Computed properties of SrH2PbO2Cl2 (Cm)

This crystal was built from SrH2PbO2Br2 (Cm) by replacing Br by Cl.

Method
We optimised the atoms and lattice with plane-wave HSE06 in our DFT code, keeping the symmetry. We then ran RPA@r2SCAN (VASP) on the result. For comparison we relaxed it with r2SCAN (our DFT code).

Computing times, on virtual CPUs of a shared AMD EPYC server
Method | k-points | One run
HSE06 (our DFT code) | 7×7×4 | 1.7 min on 2 CPUs
r2SCAN (our DFT code) | 7×7×4 | 72 s on 1 CPU
LAK (VASP) | 7×7×4 | not given
HSE03 (our DFT code) | 4×4×2 | 68 s on 1 CPU
RPA@r2SCAN (VASP) | n/a | not given
HSE06+BSE (VASP) | 6×6×4 | not given
One run is the wall time to compute the 8-atom cell from scratch, at fixed geometry with those k-points, plus any analysis of its bands, orbitals and charges, which differs between methods. Semilocal runs correct the energies, forces and stresses of HSE03 (our DFT code) for a coarse k-mesh, and a single run's time leaves them out. The time of a method with +BSE in its name includes its semilocal bands and screening, but not the run whose gap it borrows. The RPA's time for a cell covers about twenty starts of its program, on the primitive cell and several k-meshes, which count as one run.

Spin-orbit coupling is left out of the properties listed below, though the crystal holds Pb. The RPA's numerical error is about 5 meV per atom in a crystal with a clear gap and 15 in one without, or at times three times that, so it doesn't resolve smaller differences.

Properties
Method | Band gap (eV) | Formation energy (eV/atom) | Volume per atom (Å³) | Harmonic-mean hole mass (m_e)
HSE06 | 4.65 | −1.705 | 18.27 | n/a
r2SCAN | 4.03 | −1.826 | 17.84 | 1.97
RPA@r2SCAN | n/a | −1.794 | n/a | n/a

In HSE06 the gap is direct. Local-orbital PBEsol+D3(BJ) in the program SIESTA disagrees on the volume per atom, giving 16.23 Å³. Excitons were added by the Bethe-Salpeter equation (HSE06+BSE, in VASP), on PBEsol bands moved rigidly to the gap of HSE06. In tests, such excitons' binding energies lay up to 35% above those of published calculations. The ions are held still. In a polar crystal their screening weakens the real binding, at times severalfold if it is well under 1 eV. The equation's k-mesh and limited bands can put its refractive index 5% off, or 10% near the absorption edge. HSE06's gap is often 1 to 3 eV too narrow in a wide-gap crystal, and about 1 eV in a thin film, which puts the excitons too low by as much, and an index up to 15% too high. In HSE06+BSE, the lowest direct exciton's binding energy is 0.67 eV, the lowest bright exciton's energy is 3.97 eV and the mean refractive index at 589 nm is 2.10. The binding energy counts from the smallest direct gap, and that exciton is bright.

Stability
At 0 K, HSE06 finds no imaginary vibration at the zone centre, though the machine-learned potential MACE-MPA-0+D3(BJ) finds almost no stiffness against one strain.

Structure
The crystal is monoclinic (Cm). Its primitive cell in extended XYZ format, in Å:
8
Lattice="5.5134 -1.9962 0.0877 5.5134 1.9962 0.0877 -3.3012 0 6.5886" pbc="T T T"
H -1.461 0 3.945
H 0.442 0 5.61
O 1.401 0 5.518
O 8.646 0 4.401
Cl 5.145 0 2.537
Cl 7.9 0 0.434
Sr 0.059 0 0.042
Pb 2.229 0 3.354

Sr has 5 Cl at 3.08 to 3.19 and 3 O at 2.49 to 2.55 Å; H has 2 Cl at 2.72 to 2.75 and 1 O at 0.96 Å; Pb has 3 O at 2.32 to 2.39 Å.